Relaxed structures: TiNb

Hydrostatic pressure was applied to TiNb. The atoms and the lattice relaxed at each pressure.

TiNb (R-3m), unstable to distortion according to a learned potential, relaxed in PBE (VASP):
{"group": "R-3m", "cell": {"a": 2.945, "c": 14.364}, "sites": [["Nb", "3b", 0, 0, 0.5], ["Ti", "3a", 0, 0, 0]]}

TiNb (R-3m), at 2.5 GPa, relaxed in PBE (VASP):
{"group": "R-3m", "cell": {"a": 2.928, "c": 14.275}, "sites": [["Nb", "3b", 0, 0, 0.5], ["Ti", "3a", 0, 0, 0]]}

TiNb (R-3m), at 5 GPa, relaxed in PBE (VASP):
{"group": "R-3m", "cell": {"a": 2.913, "c": 14.189}, "sites": [["Nb", "3b", 0, 0, 0.5], ["Ti", "3a", 0, 0, 0]]}

TiNb (R-3m), at 10 GPa, relaxed in PBE (VASP):
{"group": "R-3m", "cell": {"a": 2.884, "c": 14.029}, "sites": [["Nb", "3b", 0, 0, 0.5], ["Ti", "3a", 0, 0, 0]]}
